Relaxed structures: TiGe2

The outermost plane of Ti on both faces of a (001) film of TiGe2 was replaced by Si, Nb or Mo. The film has 15 atoms in its cell. They relaxed, at the in-plane lattice that an earlier step gave it.

A (001) film of TiGe2, about 11 Å thick, relaxed in PBEsol (GPAW):
15
Lattice="4.94 0.0008 0 -2.4168 4.3085 0 0 0 21.7344" pbc="T T F"
Ge -0.014 1.375 6.378
Ge 2.537 2.935 6.378
Ti 2.47 0 6.537
Ge 2.498 1.472 8.637
Ge 0.025 2.837 8.637
Ti 0 0 8.701
Ge 1.252 0.713 10.867
Ti -1.208 2.154 10.867
Ge 1.271 3.596 10.867
Ti 1.262 2.155 13.034
Ge 3.739 0.745 13.098
Ge -1.216 3.564 13.098
Ti 2.47 0 15.197
Ge 0.056 1.494 15.356
Ge 2.467 2.815 15.356

A (001) film of TiGe2, about 11 Å thick, with Si for the outermost Ti, relaxed in PBEsol (GPAW):
15
Lattice="4.94 0.0008 0 -2.4168 4.3085 0 0 0 21.9766" pbc="T T F"
Ge -0.01 1.335 6.351
Ge 2.534 2.974 6.351
Si 2.47 0 6.857
Ti 0 0 8.814
Ge 2.474 1.597 8.753
Ge 0.049 2.713 8.753
Ge 1.269 0.704 10.988
Ti -1.208 2.154 10.988
Ge 1.254 3.606 10.988
Ge 3.86 0.785 13.223
Ti 1.262 2.155 13.162
Ge -1.337 3.524 13.223
Si 2.47 0 15.12
Ge 0.092 1.511 15.625
Ge 2.431 2.799 15.625

A (001) film of TiGe2, about 11 Å thick, with Nb for the outermost Ti, relaxed in PBEsol (GPAW):
15
Lattice="4.94 0.0008 0 -2.4168 4.3085 0 0 0 21.9766" pbc="T T F"
Ge -0.009 1.382 6.46
Ge 2.532 2.927 6.46
Nb 2.47 0 6.698
Ti 0 0 8.812
Ge 2.5 1.493 8.771
Ge 0.024 2.816 8.771
Ge 1.254 0.713 10.988
Ti -1.208 2.154 10.988
Ge 1.269 3.597 10.988
Ge 3.758 0.757 13.205
Ti 1.262 2.155 13.165
Ge -1.234 3.552 13.205
Nb 2.47 0 15.278
Ge 0.052 1.486 15.517
Ge 2.471 2.823 15.517

A (001) film of TiGe2, about 11 Å thick, with Mo for the outermost Ti, relaxed in PBEsol (GPAW):
15
Lattice="4.94 0.0008 0 -2.4168 4.3085 0 0 0 21.9766" pbc="T T F"
Ge -0.024 1.358 6.465
Ge 2.548 2.951 6.465
Mo 2.47 0 6.812
Ti 0 0 8.825
Ge 2.496 1.507 8.766
Ge 0.027 2.802 8.766
Ge 1.248 0.716 10.988
Ti -1.208 2.154 10.988
Ge 1.275 3.593 10.988
Ge 3.771 0.76 13.21
Ti 1.262 2.155 13.151
Ge -1.248 3.549 13.21
Mo 2.47 0 15.165
Ge 0.065 1.511 15.512
Ge 2.458 2.798 15.512
